Relaxed structures: GaAl3O6

One point defect at a time was put into GaAl3O6: Al vacancy (site 2 of 3); Ga-on-Al antisite (site 2 of 3); Al-on-Ga antisite. The perfect cell has 40 atoms. Its lattice was held, and the atoms relaxed.

A neutral Al vacancy (site 2 of 3) in GaAl3O6 (R3), 40-atom cell, spin-polarized, relaxed in PBEsol (VASP):
{"group": "R3", "cell": {"a": 9.665, "c": 13.121}, "sites": [["Al", "3a", 0, 0, 0.3524], ["Al", "3a", 0, 0, 0.6598], ["Al", "9b", 0.1664, 0.3374, 0.6828], ["Al", "9b", 0.1671, 0.3353, 0.1865], ["Al", "9b", 0.1675, 0.8301, 0.9818], ["Ga", "3a", 0, 0, 0.1432], ["Ga", "9b", 0.1717, 0.8254, 0.4758], ["O", "9b", 0.0042, 0.1559, 0.2535], ["O", "9b", 0.0055, 0.3533, 0.7526], ["O", "9b", 0.0073, 0.1769, 0.5879], ["O", "9b", 0.0084, 0.8454, 0.7406], ["O", "9b", 0.0104, 0.6761, 0.5833], ["O", "9b", 0.0148, 0.8291, 0.0812], ["O", "9b", 0.1504, 0.4713, 0.5868], ["O", "9b", 0.1714, 0.6847, 0.0843]]}

A neutral Ga-on-Al antisite (site 2 of 3) in GaAl3O6 (R3), 40-atom cell, relaxed in PBEsol (VASP):
{"group": "R3", "cell": {"a": 9.665, "c": 13.121}, "sites": [["Al", "3a", 0, 0, 0.3488], ["Al", "3a", 0, 0, 0.6484], ["Al", "9b", 0.0005, 0.5, 0.3491], ["Al", "9b", 0.1665, 0.3333, 0.1869], ["Al", "9b", 0.1674, 0.8319, 0.982], ["Ga", "3a", 0, 0, 0.1416], ["Ga", "3a", 0, 0, 0.8577], ["Ga", "9b", 0.0015, 0.5008, 0.1414], ["O", "9b", 0.001, 0.6561, 0.252], ["O", "9b", 0.0028, 0.1563, 0.2529], ["O", "9b", 0.0053, 0.8503, 0.7475], ["O", "9b", 0.0073, 0.3538, 0.7505], ["O", "9b", 0.01, 0.1782, 0.5858], ["O", "9b", 0.0133, 0.8262, 0.0828], ["O", "9b", 0.1624, 0.4835, 0.5872], ["O", "9b", 0.1749, 0.6879, 0.0831]]}

A neutral Al-on-Ga antisite in GaAl3O6 (R3), 40-atom cell, relaxed in PBEsol (VASP):
{"group": "R3", "cell": {"a": 9.665, "c": 13.121}, "sites": [["Al", "3a", 0, 0, 0.1468], ["Al", "3a", 0, 0, 0.35], ["Al", "3a", 0, 0, 0.6476], ["Al", "3a", 0, 0, 0.8531], ["Al", "9b", 0.0004, 0.4998, 0.6479], ["Al", "9b", 0.0016, 0.501, 0.853], ["Al", "9b", 0.1673, 0.8318, 0.6832], ["Ga", "9b", 0.1666, 0.3335, 0.4754], ["O", "9b", 0.0001, 0.1526, 0.2504], ["O", "9b", 0.0016, 0.6563, 0.2532], ["O", "9b", 0.0064, 0.3536, 0.7491], ["O", "9b", 0.0081, 0.8539, 0.7499], ["O", "9b", 0.0098, 0.1793, 0.5858], ["O", "9b", 0.0131, 0.8323, 0.0844], ["O", "9b", 0.1684, 0.4895, 0.5855], ["O", "9b", 0.1733, 0.6875, 0.083]]}
